Computed properties of Ge2SnSeTe2 (Immm)

Ge2SnSeTe2 was derived from Pb2SnSeTe2 (Immm; itself made from PbTe by substitution) by replacing Pb by Ge.

How was it computed?
Structure relaxed by PBEsol in the program VASP. Also run on that structure: the hybrid HSE06 (VASP) and r2SCAN (VASP). Relaxed separately: the machine-learned potential PET-OMat-S.

Computing times, on virtual CPUs of a shared Intel Xeon server
Method | k-points | One run
PBEsol (VASP) | 8×8×8 | 74 s on 4 CPUs
r2SCAN (VASP) | 8×8×8 | 4.7 min on 2 CPUs
HSE06 (VASP) | 5×5×5 | 37 min on 16 CPUs
PET-OMat-S | n/a | under 1 s on 1 CPU
One run is the wall time to compute the 6-atom cell from scratch, at fixed geometry with those k-points, plus any analysis of its bands, orbitals and charges, which differs between methods.

A machine-learned potential finds that this structure, once disturbed, distorts and gains at least 21 meV per atom. Spin-orbit coupling is left out of the properties listed below, though the crystal holds Te.

Where are the atoms?
The crystal is orthorhombic (Immm). Its primitive cell in fractional coordinates:
a, b, c = 4.185, 5.913, 7.253 Å; α, β, γ = 114.06°, 106.77°, 90°
Se 0.5 0.5 0
Sn 0.5 0 0
Te 0.1818 0.1818 0.3635
Te 0.8182 0.8182 0.6365
Ge 0.1543 0.6543 0.3086
Ge 0.8457 0.3457 0.6914

Sn has 2 Se at 2.96 and 4 Te at 3.10 Å; Ge has 2 Se at 2.85 and 4 Te at 2.94 to 2.98 Å.

What does the calculation predict?
Band gap (eV): PBEsol gives 0.00, HSE06 gives 0.29, r2SCAN gives 0.12
Formation energy (eV/atom): PBEsol gives −0.187, PET-OMat-S gives −0.178
Volume per atom (Å³): PBEsol gives 25.92, PET-OMat-S gives 27.35
Bulk modulus (GPa): PET-OMat-S gives 45
Highest TO phonon at Γ (cm⁻¹): PBEsol gives 140, PET-OMat-S gives 120

It has no band gap in PBEsol.

What is known of its stability?
The polar vibrations of monochalcogenides of Ge, Sn or Pb are sensitive to the pseudopotential, the basis and, with a narrow gap or none, the k-mesh. Under one functional, two programs can differ on them by tens of cm⁻¹, and even on whether the cell is stable, so a difference between methods needn't come from the functional. At 0 K, PBEsol finds it unstable, with imaginary vibration at the zone centre (down to 57i cm⁻¹).